Relaxed structures: HfZr2N3

In HfZr2N3, every Hf atom was replaced by Ti or V. Each began in the structure of HfZr2N3, and the atoms and the lattice relaxed within its symmetry.

TiZr2N3 (P-3m1), held on the lattice of HfZr2N3, relaxed in PBEsol:
{"group": "P-3m1", "cell": {"a": 3.205, "c": 7.868}, "sites": [["N", "1a", 0, 0, 0], ["N", "2d", "1/3", "2/3", 0.6534], ["Ti", "1b", 0, 0, 0.5], ["Zr", "2d", "1/3", "2/3", 0.1748]]}
